Relaxed structures: TaNb2VO10

Biaxial strain was applied to TaNb2VO10 in the (001) plane. Positive strain is tensile. Indices refer to the conventional cell of the ordered crystal (Pm). The atoms and the rest of the lattice relaxed, so that the only stress is the imposed one.

TaNb2VO10 (Pm), relaxed in PBEsol (VASP):
{"group": "Pm", "cell": {"a": 3.925, "b": 3.772, "c": 12.648, "beta": 90.05}, "sites": [["Nb", "1a", 0.9339, 0, 0.8439], ["Nb", "1a", 0.9443, 0, 0.1434], ["O", "1a", 0.0033, 0, 0.3193], ["O", "1a", 0.0121, 0, 0.6766], ["O", "1a", 0.4781, 0, 0.8472], ["O", "1a", 0.486, 0, 0.1487], ["O", "1a", 0.9883, 0, 0.9956], ["O", "1b", 0.0109, 0.5, 0.5118], ["O", "1b", 0.5016, 0.5, 0.6513], ["O", "1b", 0.515, 0.5, 0.361], ["O", "1b", 0.9935, 0.5, 0.8055], ["O", "1b", 0.9981, 0.5, 0.1882], ["Ta", "1b", 0.0417, 0.5, 0.3598], ["V", "1b", 0.0932, 0.5, 0.6477]]}

TaNb2VO10 (Pm), -0.75% biaxial strain in the (001) plane, relaxed in PBEsol (VASP):
{"group": "Pm", "cell": {"a": 3.895, "b": 3.744, "c": 12.729, "beta": 90.13}, "sites": [["Nb", "1a", 0.9383, 0, 0.8445], ["Nb", "1a", 0.9507, 0, 0.1424], ["O", "1a", 0.0019, 0, 0.3183], ["O", "1a", 0.0101, 0, 0.6768], ["O", "1a", 0.4779, 0, 0.8482], ["O", "1a", 0.4869, 0, 0.1482], ["O", "1a", 0.9888, 0, 0.9954], ["O", "1b", 0.0107, 0.5, 0.5117], ["O", "1b", 0.5032, 0.5, 0.6511], ["O", "1b", 0.5132, 0.5, 0.3623], ["O", "1b", 0.9952, 0.5, 0.8047], ["O", "1b", 0.9996, 0.5, 0.1888], ["Ta", "1b", 0.0324, 0.5, 0.3606], ["V", "1b", 0.0912, 0.5, 0.6469]]}

TaNb2VO10 (Pm), -1.5% biaxial strain in the (001) plane, relaxed in PBEsol (VASP):
{"group": "Pm", "cell": {"a": 3.866, "b": 3.716, "c": 12.812, "beta": 90.21}, "sites": [["Nb", "1a", 0.9432, 0, 0.845], ["Nb", "1a", 0.9582, 0, 0.1413], ["O", "1a", 0.0012, 0, 0.3173], ["O", "1a", 0.0079, 0, 0.677], ["O", "1a", 0.4782, 0, 0.8496], ["O", "1a", 0.4884, 0, 0.148], ["O", "1a", 0.9896, 0, 0.9953], ["O", "1b", 0.0007, 0.5, 0.1894], ["O", "1b", 0.0103, 0.5, 0.5116], ["O", "1b", 0.5047, 0.5, 0.6507], ["O", "1b", 0.5104, 0.5, 0.364], ["O", "1b", 0.9967, 0.5, 0.8038], ["Ta", "1b", 0.0215, 0.5, 0.3612], ["V", "1b", 0.0891, 0.5, 0.646]]}

TaNb2VO10 (Pm), -2.25% biaxial strain in the (001) plane, relaxed in PBEsol (VASP):
{"group": "Pm", "cell": {"a": 3.836, "b": 3.687, "c": 12.898, "beta": 90.3}, "sites": [["Nb", "1a", 0.9488, 0, 0.845], ["Nb", "1a", 0.9678, 0, 0.1398], ["O", "1a", 0.0007, 0, 0.3162], ["O", "1a", 0.0049, 0, 0.6772], ["O", "1a", 0.4787, 0, 0.852], ["O", "1a", 0.4905, 0, 0.1483], ["O", "1a", 0.99, 0, 0.995], ["O", "1b", 0.0012, 0.5, 0.19], ["O", "1b", 0.0092, 0.5, 0.5113], ["O", "1b", 0.5053, 0.5, 0.6501], ["O", "1b", 0.5075, 0.5, 0.3667], ["O", "1b", 0.9974, 0.5, 0.8026], ["Ta", "1b", 0.0125, 0.5, 0.3613], ["V", "1b", 0.0858, 0.5, 0.6445]]}

TaNb2VO10 (Pm), -2.25% biaxial strain in the (001) plane, other dimensions held, relaxed in PBEsol (VASP):
{"group": "Pm", "cell": {"a": 3.836, "b": 3.687, "c": 12.648, "beta": 90.05}, "sites": [["Nb", "1a", 0.9395, 0, 0.8442], ["Nb", "1a", 0.9571, 0, 0.1414], ["O", "1a", 0.0004, 0, 0.3169], ["O", "1a", 0.011, 0, 0.6757], ["O", "1a", 0.4723, 0, 0.8497], ["O", "1a", 0.4839, 0, 0.1491], ["O", "1a", 0.9883, 0, 0.9946], ["O", "1b", 0.011, 0.5, 0.5121], ["O", "1b", 0.5113, 0.5, 0.3646], ["O", "1b", 0.5132, 0.5, 0.6512], ["O", "1b", 0.9976, 0.5, 0.8038], ["O", "1b", 0.9998, 0.5, 0.189], ["Ta", "1b", 0.0201, 0.5, 0.3611], ["V", "1b", 0.0945, 0.5, 0.6466]]}
